Relaxed structures: Bi3SbSe3Te3

One point defect at a time was put into a sheet of Bi3SbSe3Te3: Te vacancy (next to 5 Bi and 1 Sb); Te vacancy (next to 4 Bi and 2 Sb). The perfect cell has 20 atoms. Its lattice was held, and the atoms relaxed.

A sheet of Bi3SbSe3Te3, relaxed in PBEsol (VASP):
20
Lattice="4.2003 7.2878 0 -8.4005 0 0 0 0 20.4633" pbc="T T F"
Te -4.2 4.78 6.482
Te 0 4.78 6.482
Se -6.3 1.284 6.777
Se -2.1 1.284 6.777
Bi -2.1 6.09 8.244
Bi 2.1 6.09 8.244
Sb -4.2 2.404 8.251
Sb 0 2.404 8.251
Te -4.2 0.023 10.318
Te 0 0.023 10.318
Te -6.3 3.623 10.264
Te -2.1 3.623 10.264
Bi -6.3 1.217 12.431
Bi -2.1 1.217 12.431
Bi -4.2 4.861 12.366
Bi 0 4.861 12.366
Se -4.2 2.447 13.922
Se 0 2.447 13.922
Se -2.1 6.066 13.9
Se 2.1 6.066 13.9

A neutral Te vacancy (next to 5 Bi and 1 Sb) in a sheet of Bi3SbSe3Te3, 20-atom cell, spin-polarized, relaxed in PBEsol (VASP):
19
Lattice="4.2003 7.2878 0 -8.4005 0 0 0 0 20.4633" pbc="T T F"
Te -4.2 4.774 6.483
Se -6.308 1.28 6.775
Se -2.093 1.28 6.775
Te 0 4.812 6.816
Sb -4.2 2.396 8.232
Sb 0 2.286 8.316
Bi -2.246 6.169 8.353
Bi 2.246 6.169 8.353
Te -4.2 0.007 10.3
Te -6.294 3.618 10.254
Te -2.107 3.618 10.254
Bi 0 4.85 12.316
Bi -4.2 4.98 12.299
Bi -6.392 1.16 12.366
Bi -2.009 1.16 12.366
Se -4.2 2.446 13.658
Se 0 2.421 13.906
Se -2.111 6.068 13.884
Se 2.111 6.068 13.884

A neutral Te vacancy (next to 4 Bi and 2 Sb) in a sheet of Bi3SbSe3Te3, 20-atom cell, spin-polarized, relaxed in PBEsol (VASP):
19
Lattice="4.2003 7.2878 0 -8.4005 0 0 0 0 20.4633" pbc="T T F"
Te -4.198 4.781 6.491
Te -0.003 4.781 6.491
Se -6.3 1.299 6.787
Se -2.1 1.26 7.051
Sb -4.289 2.458 8.295
Sb 0.088 2.458 8.295
Bi 2.1 5.942 8.329
Bi -2.1 6.09 8.28
Te -4.19 0.029 10.316
Te -0.01 0.029 10.316
Te -2.1 3.636 10.275
Bi -4.304 4.806 12.293
Bi 0.103 4.806 12.293
Bi -2.1 1.222 12.425
Bi -6.3 1.331 12.357
Se -2.1 6.061 13.621
Se -4.21 2.454 13.916
Se 0.009 2.454 13.916
Se 2.1 6.072 13.901
